Relaxed structures: GeSiCSn

In GeSiCSn, one Sn atom in 9 was replaced by Sb or Bi. All runs used one cell of 36 atoms, in which the atoms and the lattice relaxed.

Bi substituting for Sn in GeSiCSn (P3m1), 1 in 9, relaxed in PBEsol (VASP):
{"group": "R3m", "cell": {"a": 11.174, "c": 18.586}, "sites": [["Bi", "3a", 0, 0, 0.0403], ["C", "9b", 0.2115, 0.423, 0.6698], ["C", "9b", 0.2215, 0.4431, 0.0064], ["C", "9b", 0.2221, 0.1111, 0.6729], ["Ge", "3a", 0, 0, 0.1894], ["Ge", "3a", 0, 0, 0.5192], ["Ge", "3a", 0, 0, 0.8567], ["Ge", "18c", 0.0009, 0.3322, 0.1852], ["Si", "9b", 0.219, 0.4379, 0.5691], ["Si", "9b", 0.2219, 0.1109, 0.5705], ["Si", "9b", 0.222, 0.4439, 0.9042], ["Sn", "3a", 0, 0, 0.377], ["Sn", "3a", 0, 0, 0.7128], ["Sn", "18c", 0.0028, 0.3349, 0.3774]]}
